Tetragonal Hf2Pd2GaBi from first principles

Hf2Pd2GaBi was modelled from Hf2Pt2GaBi (I-42d) by rearranging the Ga and Bi atoms into a pattern of space group P-4m2, then replacing Pt by Pd.

VASP relaxed the cell in r2SCAN, with PBE PAW potentials (Ga_d, Pd, Hf_pv, Bi_d), a 450 eV cutoff, Gaussian smearing of 0.02 eV. That geometry also served for G0W0@HSE06 (VASP). A copy was also relaxed with PBEsol (VASP).

Computing times, on virtual CPUs of a shared AMD EPYC server
Method | k-points | One run
r2SCAN (VASP) | 5×5×4 | not given
r2SCAN (GPAW) | 5×5×4 | 4.1 min on 2 CPUs
PBEsol (VASP) | 5×5×4 | not given
SCAN (GPAW) | 5×5×4 | 4.5 min on 2 CPUs
CAM-B3LYP (VASP) | 3×3×2 | not given
HSE06 (VASP) | 4×4×3 | not given
G0W0@HSE06 (VASP) | 3×3×2 | not given
QSGW (VASP) | 2×2×2 | not given
One run is the wall time to compute the 6-atom cell from scratch, at fixed geometry with those k-points, plus any analysis of its bands, orbitals and charges, which differs between methods. Semilocal runs correct the energies, forces and stresses of HSE06 (VASP) for a coarse k-mesh, and a single run's time leaves them out.

The G0W0@HSE06 gap is rough, as its basis and k-mesh aren't fully converged. Spin-orbit coupling is left out of the properties listed below, though the crystal holds Bi.

The crystal is tetragonal (P-4m2). Its primitive cell in fractional coordinates:
a, b, c = 4.442, 4.442, 6.275 Å; α, β, γ = 90°, 90°, 90°
Ga 0.5 0.5 0.5
Bi 0 0 0
Hf 0.5 0.5 0
Hf 0 0 0.5
Pd 0 0.5 0.7398
Pd 0.5 0 0.2602

At 0 K, PBEsol finds no imaginary vibration at the zone centre.

Band gap (eV): r2SCAN gives 0.29, G0W0@HSE06 gives 0.55, PBEsol gives 0.23
Formation energy (eV/atom): r2SCAN gives −0.598, PBEsol gives −0.561
Volume per atom (Å³): r2SCAN gives 20.64, PBEsol gives 20.26
Bulk modulus (GPa): r2SCAN gives 131, PBEsol gives 132
Shear modulus (GPa): r2SCAN gives 55, PBEsol gives 54

The r2SCAN gap is so narrow that the bands may be crossed or inverted. QSGW tends to overestimate gaps. The self-consistent QSGW in the program VASP gives a band gap of 0.43 eV. CAM-B3LYP typically makes a semiconductor's gap 2.5 eV too wide. The hybrid CAM-B3LYP in the program VASP disagrees on the band gap, giving 2.46 eV. BLYP in the program Quantum ESPRESSO disagrees on the volume per atom, giving 22.25 Å³.